Relaxed structures: SnGe3Si2N8

In SnGe3Si2N8, every Sn atom was replaced by Zr, Hf or Pb. Each began in the structure of SnGe3Si2N8, and the atoms and the lattice relaxed within its symmetry.

HfGe3Si2N8 (C2), relaxed in PBEsol (VASP):
{"group": "C2", "cell": {"a": 9.672, "b": 6.627, "c": 6.595, "beta": 132.65}, "sites": [["Ge", "2b", 0, 0.3836, 0.5], ["Ge", "4c", 0.1017, 0.0017, 0.8626], ["Hf", "2a", 0, 0.5689, 0], ["N", "4c", 0.0403, 0.2491, 0.2871], ["N", "4c", 0.0445, 0.7727, 0.2638], ["N", "4c", 0.2223, 0.5333, 0.7495], ["N", "4c", 0.2311, 0.9657, 0.7574], ["Si", "4c", 0.2327, 0.7513, 0.612]]}
